Relaxed structures: GaAlAs2

In GaAlAs2, one As atom in 16 was replaced by P or Se. All runs used one cell of 32 atoms, in which the atoms and the lattice relaxed.

P substituting for As in GaAlAs2 (P-4m2), 1 in 16, relaxed in PBEsol (VASP):
{"group": "Fmm2", "cell": {"a": 16.008, "b": 16.009, "c": 11.31}, "sites": [["Al", "8c", 0, 0.1214, 0.6284], ["Al", "8c", 0, 0.1255, 0.1249], ["Al", "16e", 0.2498, 0.1248, 0.1245], ["As", "4a", 0, 0, 0.25], ["As", "8b", 0.25, 0.25, 0.2501], ["As", "8c", 0, 0.2489, 0.7496], ["As", "8d", 0.249, 0, 0.7499], ["As", "16e", 0.1244, 0.1246, 0.5011], ["As", "16e", 0.1245, 0.1244, 0.999], ["Ga", "8d", 0.1218, 0, 0.8717], ["Ga", "8d", 0.1256, 0, 0.3752], ["Ga", "16e", 0.1246, 0.2498, 0.3755], ["P", "4a", 0, 0, 0.7504]]}

Se substituting for As in GaAlAs2 (P-4m2), 1 in 16, relaxed in PBEsol (VASP):
{"group": "Fmm2", "cell": {"a": 15.987, "b": 16.188, "c": 11.379}, "sites": [["Al", "8d", 0.1253, 0, 0.1248], ["Al", "8d", 0.1271, 0, 0.6292], ["Al", "16e", 0.1257, 0.25, 0.1255], ["As", "4a", 0, 0, 0.9999], ["As", "8b", 0.25, 0.25, 0.4992], ["As", "8c", 0, 0.2487, 0.0016], ["As", "8d", 0.2492, 0, 0.4991], ["As", "16e", 0.1244, 0.1254, 0.7495], ["As", "16e", 0.1262, 0.1246, 0.2487], ["Ga", "8c", 0, 0.1244, 0.8764], ["Ga", "8c", 0, 0.1319, 0.3702], ["Ga", "16e", 0.2495, 0.1251, 0.8761], ["Se", "4a", 0, 0, 0.4997]]}
